Computed properties of BaAl2GeO6 (R-3)

This crystal was modelled from BaB2GeO6 (R-3) by replacing B by Al.

Method
The geometry is from r2SCAN (VASP, 520 eV cutoff) under symmetry constraints. Single-point runs followed with RPA@r2SCAN (VASP). Values from the hybrid HSE06 (VASP) and PBEsol (VASP) follow a separate relaxation.

Computing times, on virtual CPUs of a shared Intel Xeon server
Method | k-points | One run
r2SCAN (VASP) | 6×6×6 | not given
PBEsol (VASP) | 6×6×6 | not given
SCAN (GPAW) | 6×6×6 | 6.3 min on 6 CPUs
DD-r2SCANH (VASP) | 4×4×4 | not given
HSE06 (VASP) | 3×3×3 | not given
RPA@r2SCAN (VASP) | n/a | not given
One run is the wall time to compute the 10-atom cell from scratch, at fixed geometry with those k-points, plus any analysis of its bands, orbitals and charges, which differs between methods. One run of DD-r2SCANH (VASP) leaves out the run for its permittivity. Semilocal runs correct the energies, forces and stresses of HSE06 (VASP) for a coarse k-mesh, and a single run's time leaves them out. The RPA's time for a cell covers about twenty starts of its program, on the primitive cell and several k-meshes, which count as one run.

An atom moved by 1.0 Å as the cell relaxed, so its bonds may not be those that it was built with. The RPA's numerical error is about 5 meV per atom in a crystal with a clear gap and 15 in one without, or at times three times that, so it doesn't resolve smaller differences. The HSE06 k-mesh is coarse, which can put its gap about 0.05 eV off.

Structure
{"space_group": "R-3 (No. 148, hexagonal axes)", "abc_angstrom": [4.914, 4.914, 18.841], "angles": [90, 90, 120], "sites": [["Al", "6c", 0, 0, 0.1726], ["O", "18f", 0.3382, 0.0011, 0.2191], ["Ge", "3b", 0, 0, 0.5], ["Ba", "3a", 0, 0, 0]]}

Ge has 6 O at 1.91 Å.

Properties
Property | r2SCAN | HSE06 | PBEsol | RPA@r2SCAN
Band gap (eV) | 4.51 | 5.64 | 4.09 | n/a
Formation energy (eV/atom) | −2.913 | −2.774 | −2.749 | −2.929
Volume per atom (Å³) | 13.13 | 13.05 | 13.09 | n/a
Bulk modulus (GPa) | 123 | n/a | 118 | n/a
Harmonic-mean electron mass (m_e) | 0.556 | 0.545 | 0.475 | n/a
Harmonic-mean hole mass (m_e) | 1.91 | 1.75 | 1.88 | n/a
Shear modulus (GPa) | 59 | n/a | 58 | n/a

In r2SCAN the gap is indirect; the valence edge is mainly O p. The hybrid DD-r2SCANH in the program VASP disagrees on the band gap, giving 7.14 eV.

Stability
At 0 K, PBEsol finds no imaginary vibration at the zone centre.